Relaxed structures from a DFT study of interstitial Cr in HfO2 (P42/nmc)

They can include metastable forms and reference structures, such as a clean host or a free molecule. Learned potentials proposed many of the starting structures, and made any amorphous part.

A periodic cell (CrHf20O40, charge +6, net moment 2 μB), relaxed in HSE06:
61
Lattice="3.5764 7.1528 -5.2019 3.5764 7.1528 5.2019 7.1528 -3.5764 -5.2019" pbc="T T T"
O 9.824 2.622 -7.908
O 8.025 4.497 -7.644
Hf 6.214 4.505 -6.521
Hf 9.666 4.556 -6.467
O 5.89 6.519 -5.562
O 6.288 2.67 -5.388
O 9.813 2.776 -5.36
O 9.79 6.345 -5.319
O 13.556 9.866 -5.34
O 8.114 0.995 -5.054
O 4.543 4.377 -5.042
O 7.916 4.61 -5.044
O 11.693 8.111 -5.048
O 7.723 8.04 -4.923
O 4.382 8.017 -4.334
Cr 6.108 8.036 -4.297
Hf 8.025 2.808 -4.006
Hf 11.698 6.347 -3.981
Hf 7.895 -0.652 -3.944
Hf 4.597 2.586 -3.944
Hf 4.341 5.958 -3.866
Hf 8.289 6.227 -3.773
Hf 11.669 9.81 -3.822
Hf 8.245 9.912 -3.774
O 6.236 6.689 -3.096
O 6.236 9.386 -3.111
O 2.747 2.671 -2.936
O 6.244 -0.947 -2.78
O 9.693 2.697 -2.751
O 9.975 6.189 -2.751
O 6.375 2.625 -2.741
O 9.918 9.928 -2.706
O 4.584 0.872 -2.455
O 8.149 0.7 -2.411
O 4.555 4.478 -2.404
O 7.947 4.644 -2.433
O 8.219 8.033 -2.395
O 11.649 8.019 -2.439
O 7.954 11.543 -2.437
Hf 2.687 0.857 -1.811
O 4.454 8.024 -1.773
Hf 6.377 0.846 -1.406
Hf 9.74 4.451 -1.375
Hf 2.683 4.516 -1.295
Hf 9.928 8.029 -1.29
Hf 6.23 4.284 -1.183
Hf 6.419 7.999 -1.187
Hf 6.268 11.714 -1.215
O 2.259 2.365 -0.376
O 6.313 6.127 -0.352
O 6.316 9.862 -0.346
O 9.888 6.212 -0.186
O 6.119 2.522 -0.099
O 8.04 4.324 0.138
O 4.311 4.369 0.184
O 8.062 7.975 0.218
O 4.629 8.047 0.322
Hf 8.045 6.119 1.217
Hf 4.315 6.236 1.297
O 6.226 6.189 2.246
O 4.377 7.903 2.776

A periodic cell (CrHf20O40, charge +5, net moment 3 μB), relaxed in HSE06:
61
Lattice="3.5764 7.1528 -5.2019 3.5764 7.1528 5.2019 7.1528 -3.5764 -5.2019" pbc="T T T"
O 9.81 2.67 -7.914
O 8.002 4.526 -7.643
Hf 9.663 4.543 -6.488
Hf 6.206 4.554 -6.521
O 5.942 6.516 -5.598
O 6.291 2.712 -5.418
O 9.811 2.765 -5.368
O 13.539 9.868 -5.361
O 9.83 6.332 -5.348
O 8.099 1.005 -5.041
O 4.522 4.408 -5.032
O 7.94 4.613 -5.045
O 11.682 8.127 -5.039
O 7.833 8.055 -4.943
O 4.347 8.037 -4.352
Cr 6.119 8.057 -4.343
Hf 4.608 2.612 -3.969
Hf 8.026 2.817 -3.997
Hf 11.7 6.354 -4.002
Hf 7.896 -0.659 -3.93
Hf 4.335 6.012 -3.86
Hf 8.286 6.258 -3.799
Hf 11.674 9.835 -3.846
Hf 8.255 9.907 -3.813
O 6.249 6.664 -3.111
O 6.252 9.425 -3.126
O 2.759 2.659 -2.98
O 6.241 -0.951 -2.788
O 6.357 2.656 -2.775
O 9.7 2.695 -2.769
O 9.977 6.207 -2.776
O 9.931 9.902 -2.739
O 4.601 0.873 -2.495
O 8.121 0.726 -2.393
O 4.537 4.498 -2.39
O 7.973 4.638 -2.432
O 8.225 8.043 -2.4
O 11.675 8.009 -2.438
O 7.973 11.564 -2.431
Hf 2.712 0.881 -1.826
O 4.458 8.023 -1.781
Hf 6.352 0.865 -1.386
Hf 9.756 4.475 -1.356
Hf 2.685 4.492 -1.276
Hf 9.944 8.058 -1.306
Hf 6.251 4.326 -1.225
Hf 6.436 8.018 -1.237
Hf 6.262 11.726 -1.235
O 2.319 2.421 -0.411
O 6.357 6.154 -0.38
O 6.285 9.875 -0.376
O 9.888 6.248 -0.208
O 6.167 2.586 -0.14
O 8.073 4.361 0.148
O 4.334 4.4 0.191
O 8.074 8.015 0.188
O 4.612 8.042 0.326
Hf 8.055 6.161 1.201
Hf 4.312 6.244 1.303
O 6.235 6.23 2.211
O 4.386 7.907 2.812

A periodic cell (CrHf20O40, charge +4, net moment 2 μB), relaxed in HSE06:
61
Lattice="3.5764 7.1528 -5.2019 3.5764 7.1528 5.2019 7.1528 -3.5764 -5.2019" pbc="T T T"
O 9.737 2.615 -7.886
O 8.037 4.535 -7.576
Hf 6.266 4.54 -6.469
Hf 9.794 4.489 -6.483
O 6.293 6.513 -5.692
O 6.281 2.68 -5.382
O 9.814 2.701 -5.371
O 9.825 6.291 -5.358
O 13.474 9.894 -5.3
O 8.113 0.886 -4.956
O 4.56 4.517 -4.964
O 7.975 4.504 -4.969
O 11.65 8.114 -4.991
O 8 8.067 -4.832
Cr 6.25 8.044 -4.436
Hf 4.608 2.656 -3.965
Hf 8.038 2.704 -3.96
Hf 11.635 6.321 -3.985
Hf 7.843 -0.798 -3.83
Hf 4.26 6.145 -3.766
Hf 8.256 6.181 -3.819
Hf 11.62 9.833 -3.826
Hf 8.248 9.946 -3.777
O 6.257 6.661 -3.198
O 6.257 9.424 -3.191
O 2.727 2.691 -3.047
O 6.169 -0.87 -2.764
O 9.931 6.217 -2.761
O 6.361 2.671 -2.75
O 9.718 2.687 -2.743
O 9.919 9.898 -2.693
O 4.585 0.964 -2.456
O 4.52 4.535 -2.355
O 7.975 4.644 -2.362
O 11.625 7.977 -2.364
O 7.99 11.566 -2.364
O 8.118 0.699 -2.343
O 4.369 8.017 -2.283
O 8.152 8.045 -2.306
Hf 2.684 0.896 -1.897
Hf 6.324 0.876 -1.333
Hf 2.664 4.417 -1.262
Hf 9.765 4.482 -1.323
Hf 6.257 8.043 -1.297
Hf 9.863 8.035 -1.272
Hf 6.24 4.337 -1.211
Hf 6.275 11.752 -1.202
O 2.617 2.436 -0.482
O 6.287 6.195 -0.44
O 6.281 9.892 -0.431
O 9.852 6.226 -0.162
O 6.195 2.616 -0.103
O 4.386 4.431 0.237
O 8.027 4.392 0.203
O 8.012 8.033 0.236
O 4.541 8.06 0.256
O 0.924 0.876 0.394
Hf 8.034 6.193 1.203
Hf 4.318 6.286 1.262
O 6.216 6.248 2.15
O 4.355 7.956 2.768

A periodic cell (CrHf20O40, charge +3, net moment 3 μB), relaxed in HSE06:
61
Lattice="3.5764 7.1528 -5.2019 3.5764 7.1528 5.2019 7.1528 -3.5764 -5.2019" pbc="T T T"
O 9.752 2.64 -7.902
O 8.018 4.518 -7.553
Hf 6.26 4.535 -6.463
Hf 9.786 4.477 -6.484
O 6.279 6.524 -5.737
O 6.291 2.679 -5.386
O 9.803 2.69 -5.381
O 9.852 6.244 -5.356
O 13.437 9.842 -5.327
O 4.565 4.52 -4.961
O 11.609 8.1 -4.964
O 8.119 0.862 -4.934
O 7.971 4.509 -4.94
O 8.163 8.049 -4.791
Cr 6.256 8.046 -4.519
Hf 4.622 2.679 -3.956
Hf 11.621 6.296 -3.996
Hf 8.043 2.689 -3.946
Hf 7.838 -0.831 -3.79
Hf 4.273 6.179 -3.789
Hf 8.254 6.199 -3.788
Hf 11.622 9.834 -3.829
Hf 8.239 9.914 -3.792
O 6.255 6.606 -3.206
O 6.259 9.485 -3.204
O 2.725 2.687 -3.081
O 6.353 2.704 -2.765
O 9.734 2.658 -2.762
O 6.148 -0.894 -2.741
O 9.943 6.253 -2.741
O 9.912 9.875 -2.704
O 4.596 0.971 -2.451
O 4.507 4.529 -2.351
O 8.006 11.568 -2.355
O 8.066 0.726 -2.316
O 8.026 4.628 -2.324
O 4.378 8.043 -2.274
O 8.138 8.043 -2.279
O 11.648 7.995 -2.346
Hf 2.682 0.894 -1.943
Hf 6.275 0.873 -1.252
Hf 2.675 4.411 -1.259
Hf 6.258 8.046 -1.329
Hf 9.877 8.041 -1.277
Hf 6.262 4.364 -1.247
Hf 9.815 4.487 -1.249
Hf 6.252 11.727 -1.244
O 2.656 2.418 -0.533
O 6.305 6.202 -0.456
O 6.234 9.889 -0.452
O 9.82 6.27 -0.156
O 6.232 2.672 -0.127
O 4.377 4.424 0.24
O 8.062 4.412 0.235
O 4.538 8.031 0.257
O 7.993 8.061 0.251
O 0.773 0.891 0.417
Hf 8.046 6.219 1.199
Hf 4.311 6.261 1.255
O 6.214 6.253 2.119
O 4.343 7.964 2.756

A periodic cell (CrHf20O40, charge +2, net moment 2 μB), relaxed in HSE06:
61
Lattice="3.5764 7.1528 -5.2019 3.5764 7.1528 5.2019 7.1528 -3.5764 -5.2019" pbc="T T T"
O 9.851 2.763 -8.075
O 8.031 4.465 -7.603
Hf 9.897 4.469 -6.57
Hf 6.265 4.436 -6.502
O 6.213 2.65 -5.472
O 9.887 2.712 -5.472
O 6.277 6.21 -5.546
O 9.799 6.267 -5.467
O 13.515 9.832 -5.488
O 8.033 0.959 -5.056
O 8.066 4.403 -5.058
O 4.486 4.405 -5.047
O 11.588 8.105 -5.002
O 7.836 8.048 -4.762
Hf 7.994 -0.752 -3.988
Hf 8.049 2.681 -3.951
Hf 4.412 6.113 -3.987
Hf 8.104 6.114 -3.989
Hf 8.109 9.98 -3.988
Hf 4.501 2.69 -3.865
Hf 11.621 6.36 -3.866
Hf 11.625 9.834 -3.889
Cr 6.262 8.046 -3.492
O 6.257 6.079 -3.022
O 6.265 10.013 -3.021
O 6.301 -1 -2.859
O 2.677 2.581 -2.896
O 9.805 2.629 -2.866
O 6.293 2.735 -2.866
O 9.796 6.365 -2.86
O 9.822 9.753 -2.872
O 8.019 0.889 -2.422
O 4.424 4.436 -2.431
O 8.081 4.474 -2.423
O 11.643 8.051 -2.401
O 8.099 11.657 -2.432
O 4.545 0.898 -2.255
O 4.704 8.027 -2.209
O 7.818 8.065 -2.208
Hf 2.685 0.893 -1.37
Hf 6.236 4.454 -1.387
Hf 9.776 8.045 -1.367
Hf 6.287 11.639 -1.387
Hf 6.33 0.896 -1.315
Hf 2.68 4.502 -1.3
Hf 9.769 4.466 -1.314
Hf 6.26 8.047 -0.825
O 2.673 2.729 -0.343
O 6.161 2.684 -0.286
O 9.876 6.247 -0.264
O 6.305 6.156 -0.207
O 6.217 9.937 -0.207
O 8.084 4.411 0.199
O 4.46 4.536 0.155
O 1.111 0.891 0.44
O 8.037 8.015 0.375
O 4.485 8.078 0.375
Hf 4.444 6.25 1.337
Hf 8.054 6.157 1.335
O 6.268 6.36 2.306
O 4.401 8.044 2.949

A periodic cell (CrHf20O40, charge +1, net moment 1 μB), relaxed in HSE06:
61
Lattice="3.5764 7.1528 -5.2019 3.5764 7.1528 5.2019 7.1528 -3.5764 -5.2019" pbc="T T T"
O 9.833 2.728 -8.07
O 8.041 4.476 -7.584
Hf 9.883 4.475 -6.559
Hf 6.275 4.44 -6.492
O 6.237 2.648 -5.477
O 9.863 2.713 -5.477
O 6.264 6.218 -5.526
O 9.797 6.264 -5.465
O 13.491 9.825 -5.482
O 8.052 0.939 -5.014
O 4.484 4.408 -5.021
O 8.047 4.422 -5.016
O 11.587 8.086 -4.979
O 7.904 8.046 -4.818
Hf 7.99 -0.791 -3.952
Hf 4.413 6.142 -3.968
Hf 8.107 6.153 -3.953
Hf 8.108 9.95 -3.968
Hf 4.483 2.672 -3.874
Hf 8.049 2.681 -3.938
Hf 11.631 6.326 -3.883
Hf 11.625 9.834 -3.893
Cr 6.262 8.047 -3.522
O 6.253 6.086 -2.976
O 6.268 10.008 -2.975
O 6.267 -0.938 -2.85
O 2.67 2.599 -2.891
O 9.818 2.632 -2.874
O 6.28 2.732 -2.874
O 9.83 6.304 -2.851
O 9.841 9.788 -2.867
O 8.017 0.904 -2.384
O 4.42 4.434 -2.405
O 8.083 4.46 -2.385
O 11.633 8.04 -2.382
O 8.103 11.659 -2.405
O 4.521 0.925 -2.281
O 4.6 8.046 -2.283
O 7.922 8.049 -2.282
Hf 6.232 4.462 -1.381
Hf 9.791 8.04 -1.356
Hf 6.291 11.63 -1.38
Hf 2.684 0.893 -1.328
Hf 6.302 0.896 -1.307
Hf 2.67 4.497 -1.291
Hf 9.797 4.466 -1.307
Hf 6.261 8.047 -1.007
O 2.685 2.72 -0.323
O 6.185 2.691 -0.28
O 9.878 6.25 -0.263
O 6.295 6.188 -0.237
O 6.227 9.905 -0.236
O 8.085 4.429 0.222
O 4.461 4.531 0.181
O 8.046 8.021 0.325
O 4.474 8.072 0.324
O 1.043 0.893 0.384
Hf 8.044 6.191 1.318
Hf 4.462 6.267 1.327
O 6.276 6.343 2.31
O 4.425 8.018 2.92

A periodic cell (CrHf20O40), relaxed in HSE06:
61
Lattice="3.5764 7.1528 -5.2019 3.5764 7.1528 5.2019 7.1528 -3.5764 -5.2019" pbc="T T T"
O 9.837 2.714 -8.084
O 8.051 4.476 -7.59
Hf 9.891 4.485 -6.559
Hf 6.281 4.418 -6.507
O 6.26 6.2 -5.552
O 6.236 2.639 -5.49
O 9.861 2.726 -5.488
O 9.799 6.266 -5.473
O 13.486 9.83 -5.495
O 8.069 0.946 -5.022
O 4.496 4.41 -5.041
O 8.028 4.419 -5.023
O 11.572 8.087 -4.972
O 7.894 8.045 -4.806
Hf 8.05 -0.802 -3.966
Hf 4.455 6.169 -3.986
Hf 8.053 6.169 -3.966
Hf 8.063 9.928 -3.989
Hf 4.464 2.691 -3.882
Hf 8.049 2.684 -3.936
Hf 11.612 6.326 -3.88
Hf 11.623 9.836 -3.899
Cr 6.262 8.041 -3.401
O 6.247 6.029 -2.953
O 6.294 -0.934 -2.86
O 2.657 2.579 -2.899
O 9.832 2.633 -2.895
O 6.266 2.727 -2.895
O 9.809 6.29 -2.859
O 9.831 9.796 -2.884
O 6.276 10.051 -2.944
O 8.023 0.937 -2.379
O 4.406 4.405 -2.414
O 8.079 4.423 -2.38
O 11.623 8.036 -2.387
O 8.115 11.685 -2.416
O 4.521 0.914 -2.257
O 4.586 8.029 -2.25
O 7.936 8.042 -2.249
Hf 6.217 4.459 -1.391
Hf 9.783 8.032 -1.357
Hf 6.309 11.639 -1.39
Hf 2.686 0.895 -1.307
Hf 6.313 0.896 -1.311
Hf 2.664 4.526 -1.305
Hf 9.788 4.47 -1.311
Hf 6.261 8.05 -0.981
O 2.688 2.744 -0.346
O 6.187 2.689 -0.294
O 9.874 6.251 -0.269
O 6.295 6.173 -0.234
O 6.224 9.926 -0.228
O 8.097 4.433 0.228
O 4.449 4.534 0.162
O 8.058 8.024 0.349
O 4.461 8.074 0.348
O 1.053 0.899 0.396
Hf 8.068 6.195 1.323
Hf 4.483 6.254 1.321
O 6.29 6.354 2.3
O 4.427 8.015 2.946

A periodic cell (CrHf20O40, charge +5, net moment 1 μB), relaxed in HSE06:
61
Lattice="3.5764 7.1528 -5.2019 3.5764 7.1528 5.2019 7.1528 -3.5764 -5.2019" pbc="T T T"
O 9.73 2.6 -7.854
O 8.051 4.543 -7.586
Hf 6.278 4.529 -6.465
Hf 9.799 4.502 -6.467
O 6.318 6.529 -5.715
O 6.283 2.673 -5.363
O 9.811 2.705 -5.354
O 9.799 6.331 -5.338
O 13.513 9.939 -5.26
O 8.113 0.879 -4.965
O 4.57 4.525 -4.961
O 7.973 4.507 -4.977
O 11.685 8.133 -5.008
O 7.919 8.08 -4.836
Cr 6.25 8.041 -4.465
Hf 4.617 2.645 -3.964
Hf 8.041 2.701 -3.972
Hf 11.627 6.342 -3.986
Hf 7.846 -0.788 -3.821
Hf 8.257 6.167 -3.811
Hf 11.619 9.834 -3.806
Hf 4.255 6.125 -3.724
Hf 8.254 9.966 -3.734
O 6.26 6.707 -3.228
O 6.255 9.376 -3.221
O 2.725 2.694 -3.066
O 6.178 -0.859 -2.752
O 6.383 2.665 -2.722
O 9.7 2.695 -2.716
O 9.922 6.21 -2.747
O 9.926 9.915 -2.658
O 4.598 0.979 -2.458
O 8.154 0.676 -2.358
O 4.52 4.528 -2.359
O 7.941 4.669 -2.376
O 11.614 7.971 -2.375
O 7.99 11.571 -2.366
O 4.361 8.01 -2.306
O 8.16 8.057 -2.324
Hf 2.684 0.896 -1.945
Hf 6.361 0.879 -1.368
Hf 9.729 4.479 -1.36
Hf 2.655 4.423 -1.255
Hf 6.256 8.044 -1.289
Hf 9.862 8.021 -1.258
Hf 6.217 4.314 -1.178
Hf 6.299 11.775 -1.172
O 2.595 2.417 -0.507
O 6.257 6.196 -0.458
O 6.305 9.892 -0.45
O 6.156 2.572 -0.064
O 9.875 6.187 -0.141
O 4.374 4.421 0.239
O 7.99 4.375 0.186
O 8.024 8.011 0.226
O 4.52 8.081 0.24
O 1.006 0.862 0.383
Hf 8.04 6.172 1.206
Hf 4.309 6.295 1.257
O 6.214 6.247 2.131
O 4.342 7.946 2.76

A periodic cell (CrHf20O40, charge +6), relaxed in HSE06:
61
Lattice="3.5764 7.1528 -5.2019 3.5764 7.1528 5.2019 7.1528 -3.5764 -5.2019" pbc="T T T"
O 9.718 2.596 -7.767
O 8.023 4.472 -7.692
Hf 6.21 4.471 -6.591
Hf 9.678 4.548 -6.533
O 6.317 6.698 -5.89
O 6.285 2.644 -5.375
O 9.899 6.26 -5.322
O 9.83 2.903 -5.249
O 7.845 4.643 -5.091
O 11.583 8.238 -5.093
O 13.442 9.883 -5.124
O 8.211 0.87 -5.004
O 4.655 4.587 -5.006
Cr 6.257 7.949 -4.855
O 8.039 8.034 -4.764
O 4.505 8.005 -4.616
Hf 8 2.831 -4.051
Hf 11.651 6.503 -4.089
Hf 4.645 2.729 -3.943
Hf 7.892 -0.796 -3.765
Hf 8.186 9.937 -3.813
Hf 11.596 9.864 -3.806
Hf 4.264 6.152 -3.685
Hf 8.355 6.198 -3.732
O 6.279 6.718 -3.423
O 6.287 9.314 -3.313
O 2.715 2.911 -2.996
O 6.134 -0.893 -2.764
O 6.369 2.612 -2.756
O 9.513 2.621 -2.679
O 10.113 5.948 -2.75
O 9.831 9.926 -2.667
O 7.931 4.616 -2.462
O 11.539 8.019 -2.466
O 4.493 0.966 -2.396
O 4.556 4.53 -2.384
O 7.885 11.556 -2.413
O 8.105 0.569 -2.3
O 8.23 7.834 -2.278
O 4.4 7.983 -2.033
Hf 6.283 0.884 -1.376
Hf 9.71 4.424 -1.29
Hf 2.658 4.487 -1.317
Hf 6.344 8.053 -1.319
Hf 6.257 4.331 -1.236
Hf 9.916 8.003 -1.217
Hf 6.222 11.807 -1.169
O 2.555 2.184 -0.63
O 6.335 6.195 -0.543
O 6.209 9.927 -0.424
O 6.101 2.638 -0.108
O 9.87 6.212 -0.135
O 8.003 4.369 0.119
O 4.187 4.389 0.193
O 7.952 8.074 0.289
O 4.975 8.057 0.925
Hf 8.038 6.159 1.138
Hf 4.168 6.157 1.414
O 6.209 6.036 2.103
Hf 6.079 8.051 2.747
O 4.308 7.304 3.275

A periodic cell (CrHf20O40, charge +6, net moment 2 μB), relaxed in DD-RSH-CAM:
61
Lattice="3.5764 7.1528 -5.2019 3.5764 7.1528 5.2019 7.1528 -3.5764 -5.2019" pbc="T T T"
O 9.825 2.622 -7.911
O 8.025 4.497 -7.639
Hf 6.211 4.491 -6.525
Hf 9.656 4.567 -6.461
O 5.9 6.542 -5.554
O 6.292 2.664 -5.393
O 9.803 2.78 -5.365
O 9.784 6.351 -5.322
O 13.56 9.864 -5.342
O 8.119 0.983 -5.053
O 4.551 4.38 -5.044
O 7.921 4.606 -5.04
O 11.693 8.114 -5.048
O 7.728 8.041 -4.886
O 4.395 8.014 -4.293
Cr 6.114 8.034 -4.307
Hf 8.022 2.799 -4.007
Hf 11.698 6.34 -3.996
Hf 7.89 -0.658 -3.935
Hf 4.594 2.586 -3.945
Hf 4.34 5.958 -3.871
Hf 8.291 6.225 -3.764
Hf 11.668 9.809 -3.823
Hf 8.243 9.924 -3.78
O 6.237 6.699 -3.106
O 6.244 9.373 -3.124
O 2.738 2.657 -2.948
O 6.238 -0.943 -2.776
O 9.687 2.693 -2.758
O 9.981 6.181 -2.754
O 6.372 2.626 -2.75
O 9.916 9.931 -2.714
O 8.142 0.696 -2.404
O 4.581 0.881 -2.447
O 4.55 4.478 -2.404
O 7.95 4.639 -2.43
O 8.225 8.022 -2.379
O 11.651 8.024 -2.438
O 7.956 11.545 -2.432
Hf 2.679 0.855 -1.829
O 4.454 8.033 -1.789
Hf 6.371 0.855 -1.406
Hf 9.738 4.446 -1.373
Hf 2.682 4.541 -1.297
Hf 9.935 8.02 -1.29
Hf 6.232 4.289 -1.191
Hf 6.429 8.001 -1.187
Hf 6.265 11.716 -1.219
O 2.264 2.327 -0.365
O 6.33 6.13 -0.362
O 6.316 9.865 -0.352
O 9.892 6.208 -0.184
O 6.116 2.535 -0.107
O 8.042 4.323 0.143
O 4.309 4.381 0.185
O 8.06 7.976 0.226
O 4.618 8.05 0.318
Hf 8.044 6.118 1.214
Hf 4.312 6.257 1.297
O 6.228 6.193 2.24
O 4.37 7.881 2.794

A periodic cell (CrHf20O40, charge +5, net moment 3 μB), relaxed in DD-RSH-CAM:
61
Lattice="3.5764 7.1528 -5.2019 3.5764 7.1528 5.2019 7.1528 -3.5764 -5.2019" pbc="T T T"
O 9.809 2.67 -7.921
O 7.996 4.528 -7.633
Hf 6.202 4.547 -6.518
Hf 9.653 4.545 -6.482
O 5.946 6.522 -5.603
O 6.29 2.708 -5.417
O 9.807 2.766 -5.373
O 13.538 9.866 -5.365
O 9.823 6.331 -5.348
O 8.099 0.996 -5.039
O 4.529 4.412 -5.029
O 7.944 4.611 -5.04
O 11.685 8.121 -5.037
O 7.838 8.057 -4.921
O 4.349 8.035 -4.342
Cr 6.123 8.053 -4.349
Hf 4.609 2.614 -3.967
Hf 8.028 2.811 -4.002
Hf 11.698 6.344 -4.003
Hf 7.894 -0.671 -3.93
Hf 4.333 6.017 -3.861
Hf 8.286 6.259 -3.798
Hf 11.672 9.83 -3.847
Hf 8.25 9.907 -3.814
O 6.25 6.677 -3.118
O 6.253 9.418 -3.131
O 2.757 2.654 -2.985
O 6.241 -0.953 -2.789
O 6.36 2.657 -2.777
O 9.703 2.698 -2.774
O 9.977 6.208 -2.78
O 9.927 9.901 -2.745
O 4.601 0.877 -2.485
O 8.121 0.726 -2.4
O 4.536 4.506 -2.391
O 7.973 4.638 -2.431
O 8.226 8.039 -2.385
O 11.677 8.015 -2.43
O 7.976 11.558 -2.428
Hf 2.707 0.881 -1.833
O 4.458 8.024 -1.793
Hf 6.355 0.861 -1.384
Hf 9.754 4.478 -1.358
Hf 2.685 4.499 -1.278
Hf 9.944 8.057 -1.306
Hf 6.251 4.331 -1.227
Hf 6.44 8.019 -1.233
Hf 6.263 11.721 -1.239
O 2.326 2.411 -0.414
O 6.366 6.157 -0.384
O 6.294 9.874 -0.379
O 9.887 6.246 -0.205
O 6.166 2.588 -0.145
O 4.336 4.404 0.194
O 8.072 4.362 0.155
O 8.067 8.015 0.196
O 4.613 8.045 0.318
Hf 8.054 6.161 1.205
Hf 4.313 6.258 1.295
O 6.231 6.233 2.208
O 4.379 7.908 2.812

A periodic cell (CrHf20O40, charge +4, net moment 2 μB), relaxed in DD-RSH-CAM:
61
Lattice="3.5764 7.1528 -5.2019 3.5764 7.1528 5.2019 7.1528 -3.5764 -5.2019" pbc="T T T"
O 9.737 2.617 -7.892
O 8.035 4.534 -7.569
Hf 6.267 4.538 -6.47
Hf 9.792 4.488 -6.478
O 6.292 6.522 -5.708
O 6.281 2.681 -5.38
O 9.813 2.7 -5.371
O 9.824 6.291 -5.357
O 13.475 9.894 -5.304
O 8.114 0.879 -4.951
O 4.561 4.519 -4.959
O 7.972 4.508 -4.963
O 11.655 8.113 -4.986
O 8.005 8.066 -4.812
Cr 6.25 8.044 -4.454
Hf 4.611 2.656 -3.963
Hf 8.04 2.702 -3.964
Hf 11.63 6.321 -3.985
Hf 7.843 -0.805 -3.826
Hf 4.262 6.151 -3.765
Hf 8.258 6.185 -3.816
Hf 11.619 9.834 -3.826
Hf 8.248 9.942 -3.776
O 6.258 6.677 -3.212
O 6.256 9.41 -3.205
O 2.726 2.688 -3.057
O 6.169 -0.873 -2.765
O 6.364 2.673 -2.75
O 9.93 6.22 -2.761
O 9.716 2.686 -2.744
O 9.919 9.896 -2.697
O 4.591 0.968 -2.452
O 4.518 4.54 -2.353
O 7.976 4.646 -2.36
O 11.63 7.978 -2.357
O 7.993 11.561 -2.36
O 8.115 0.698 -2.342
O 4.367 8.017 -2.27
O 8.153 8.046 -2.292
Hf 2.685 0.895 -1.917
Hf 6.325 0.872 -1.331
Hf 2.666 4.418 -1.26
Hf 9.764 4.485 -1.323
Hf 6.256 8.043 -1.299
Hf 9.866 8.036 -1.268
Hf 6.239 4.341 -1.211
Hf 6.275 11.749 -1.205
O 2.62 2.425 -0.499
O 6.287 6.198 -0.446
O 6.28 9.89 -0.438
O 9.85 6.226 -0.159
O 6.194 2.616 -0.109
O 4.384 4.428 0.242
O 8.023 4.395 0.208
O 8.013 8.033 0.241
O 4.538 8.06 0.26
O 0.919 0.876 0.412
Hf 8.035 6.194 1.206
Hf 4.313 6.285 1.26
O 6.213 6.251 2.141
O 4.35 7.954 2.768

A periodic cell (CrHf20O40, charge +3, net moment 3 μB), relaxed in DD-RSH-CAM:
61
Lattice="3.5764 7.1528 -5.2019 3.5764 7.1528 5.2019 7.1528 -3.5764 -5.2019" pbc="T T T"
O 9.75 2.64 -7.906
O 8.016 4.518 -7.547
Hf 6.261 4.536 -6.46
Hf 9.786 4.477 -6.484
O 6.279 6.534 -5.75
O 6.291 2.68 -5.387
O 9.802 2.69 -5.382
O 9.85 6.245 -5.356
O 13.438 9.84 -5.33
O 4.566 4.519 -4.957
O 11.608 8.1 -4.959
O 8.118 0.861 -4.93
O 7.972 4.51 -4.936
O 8.162 8.049 -4.774
Cr 6.256 8.046 -4.523
Hf 4.625 2.679 -3.957
Hf 11.619 6.297 -3.997
Hf 8.042 2.688 -3.946
Hf 7.835 -0.829 -3.786
Hf 4.27 6.176 -3.787
Hf 8.255 6.197 -3.784
Hf 11.622 9.834 -3.829
Hf 8.242 9.917 -3.791
O 6.254 6.615 -3.215
O 6.259 9.477 -3.214
O 2.724 2.679 -3.091
O 6.353 2.708 -2.769
O 9.733 2.654 -2.766
O 6.148 -0.895 -2.743
O 9.943 6.254 -2.743
O 9.913 9.875 -2.709
O 4.597 0.973 -2.45
O 8.009 11.567 -2.351
O 8.062 0.725 -2.312
O 4.505 4.53 -2.348
O 8.03 4.628 -2.32
O 4.378 8.042 -2.267
O 8.138 8.044 -2.272
O 11.649 7.995 -2.34
Hf 2.682 0.894 -1.958
Hf 2.674 4.409 -1.257
Hf 6.264 4.366 -1.25
Hf 6.258 8.046 -1.329
Hf 9.877 8.041 -1.276
Hf 6.272 0.874 -1.248
Hf 9.818 4.486 -1.245
Hf 6.25 11.725 -1.246
O 2.656 2.408 -0.546
O 6.307 6.202 -0.46
O 6.233 9.889 -0.457
O 9.821 6.269 -0.156
O 6.231 2.674 -0.129
O 4.377 4.425 0.244
O 8.063 4.412 0.24
O 4.535 8.032 0.261
O 7.995 8.06 0.255
O 0.774 0.891 0.433
Hf 8.049 6.218 1.198
Hf 4.309 6.261 1.255
O 6.215 6.26 2.11
O 4.341 7.963 2.756

A periodic cell (CrHf20O40, charge +2, net moment 2 μB), relaxed in DD-RSH-CAM:
61
Lattice="3.5764 7.1528 -5.2019 3.5764 7.1528 5.2019 7.1528 -3.5764 -5.2019" pbc="T T T"
O 9.851 2.762 -8.079
O 8.031 4.465 -7.6
Hf 9.899 4.468 -6.572
Hf 6.265 4.438 -6.501
O 6.278 6.211 -5.552
O 6.213 2.65 -5.477
O 9.887 2.712 -5.477
O 9.798 6.265 -5.47
O 13.516 9.829 -5.493
O 8.033 0.96 -5.051
O 8.066 4.402 -5.052
O 4.485 4.405 -5.043
O 11.585 8.105 -4.997
O 7.833 8.048 -4.757
Hf 7.991 -0.75 -3.988
Hf 4.41 6.11 -3.99
Hf 8.107 6.112 -3.99
Hf 8.111 9.983 -3.991
Hf 4.501 2.692 -3.864
Hf 8.049 2.681 -3.949
Hf 11.622 6.361 -3.864
Hf 11.625 9.834 -3.889
Cr 6.262 8.046 -3.493
O 6.256 6.072 -3.037
O 6.265 10.02 -3.037
O 6.301 -1.001 -2.863
O 2.678 2.582 -2.899
O 9.806 2.627 -2.87
O 6.292 2.736 -2.87
O 9.797 6.366 -2.865
O 9.822 9.754 -2.877
O 8.016 0.888 -2.419
O 4.423 4.437 -2.429
O 8.084 4.475 -2.42
O 11.643 8.051 -2.398
O 8.099 11.656 -2.43
O 4.545 0.899 -2.251
O 4.709 8.027 -2.196
O 7.813 8.065 -2.195
Hf 2.684 0.893 -1.374
Hf 6.238 4.457 -1.392
Hf 9.773 8.046 -1.369
Hf 6.286 11.636 -1.392
Hf 6.328 0.897 -1.312
Hf 2.679 4.5 -1.3
Hf 9.77 4.465 -1.311
Hf 6.261 8.047 -0.813
O 2.672 2.728 -0.349
O 6.16 2.687 -0.29
O 9.877 6.25 -0.268
O 6.306 6.155 -0.209
O 6.216 9.938 -0.209
O 8.088 4.411 0.205
O 4.46 4.536 0.158
O 1.114 0.891 0.445
O 8.03 8.016 0.383
O 4.491 8.077 0.384
Hf 4.445 6.248 1.338
Hf 8.053 6.156 1.337
O 6.268 6.36 2.302
O 4.4 8.043 2.952
